Crystal record: SrMg2Au2Al2 (R-3m)

SrMg2Au2Al2 was built from SrMg2Au2Sn2 (R-3m) by replacing Sn by Al.

Method
Structure relaxed by r2SCAN in our DFT code. Relaxed separately: the hybrid HSE06 (our DFT code), PBEsol (our DFT code) and the machine-learned potential PET-MAD-S 1.6.

Computing times, on virtual CPUs of a shared AMD EPYC server
Method | k-points | One run
r2SCAN (our DFT code) | 9×9×9 | 64 s on 1 CPU
r2SCAN (VASP) | 9×9×9 | not given
PBEsol (our DFT code) | 9×9×9 | 45 s on 1 CPU
rSCAN (VASP) | 9×9×9 | not given
rMS-RPBEl (VASP) | 9×9×9 | not given
HSE06 (our DFT code) | 7×7×7 | 46 s on 6 CPUs
PET-MAD-S 1.6 | n/a | under 1 s on 1 CPU
One run is the wall time to compute the 7-atom cell from scratch, at fixed geometry with those k-points, plus any analysis of its bands, orbitals and charges, which differs between methods.

HSE06 tends to make a metal's bands too wide and its moments too large, so a GGA is often nearer to measurement. The density of states is a broadened average over interpolated bands, and can be 20% or more from the value at the Fermi level itself.

Structure
The crystal is trigonal (R-3m). Its primitive cell in fractional coordinates:
a, b, c = 4.455, 4.455, 9.506 Å; α, β, γ = 103.55°, 103.55°, 60°
Mg 0.1339 0.1339 0.4016
Mg 0.8661 0.8661 0.5984
Sr 0 0 0
Al 0.2471 0.2471 0.7413
Al 0.7529 0.7529 0.2587
Au 0.4187 0.4187 0.2561
Au 0.5813 0.5813 0.7439

Properties
Formation energy (eV/atom): r2SCAN gives −0.501, HSE06 gives −0.458, PBEsol gives −0.456, PET-MAD-S 1.6 gives −0.501
Volume per atom (Å³): r2SCAN gives 22.47, HSE06 gives 22.56, PBEsol gives 22.02, PET-MAD-S 1.6 gives 22.16
Bulk modulus (GPa): PET-MAD-S 1.6 gives 60
Density of states at E_F (states/eV per atom): r2SCAN gives 0.50, HSE06 gives 0.44, PBEsol gives 0.53

It has no band gap in r2SCAN. It has none in HSE06 either.

Stability
At 0 K, PET-MAD-S 1.6 finds no imaginary vibration in a supercell of 28 atoms.